Crystal record: FeCo2CSn (P4/mmm)

This crystal was derived from FeMn2CSn (P4/mmm; itself made from Mn3SnC by substitution) by replacing Mn by Co.

We optimised the atoms and lattice with plane-wave PBE in VASP, keeping the symmetry. For comparison we relaxed it with the machine-learned potential MACE-MPA-0.

Computing times, on virtual CPUs of a shared server
Method | k-points | One run
PBE (VASP) | 9×9×9 | 3.5 min on 1 CPU
MACE-MPA-0 | n/a | under 1 s on 1 CPU
One run is the wall time to compute the 5-atom cell from scratch, at fixed geometry with those k-points, plus any analysis of its bands, orbitals and charges, which differs between methods.

The density of states is a broadened average over interpolated bands, and can be 20% or more from the value at the Fermi level itself. The formation energy's elemental references include diamond-cubic C. Bulk FeCo2CSn was computed with parallel spins. At its relaxed geometry under PBE, the lower of two antiparallel starts ends within 15 meV per magnetic atom, so the true order is left open.

Tetragonal, P4/mmm (No. 123), with a = 3.839 Å, c = 3.876 Å
C 1d (1/2, 1/2, 1/2)
Co 2e (0, 1/2, 1/2)
Fe 1c (1/2, 1/2, 0)
Sn 1a (0, 0, 0)

Property | Method and value
Formation energy (eV/atom) | PBE gives −0.004, MACE-MPA-0 gives −0.012
Spin moment per atom (μB) | PBE gives 0.48
Volume per atom (Å³) | PBE gives 11.43, MACE-MPA-0 gives 11.23
Bulk modulus (GPa) | MACE-MPA-0 gives 220
Density of states at E_F (states/eV per atom) | PBE gives 0.70

It has no band gap in PBE, and the states at the Fermi level are mainly Co d and Fe d.

At 0 K, MACE-MPA-0 finds no imaginary vibration in a supercell of 40 atoms.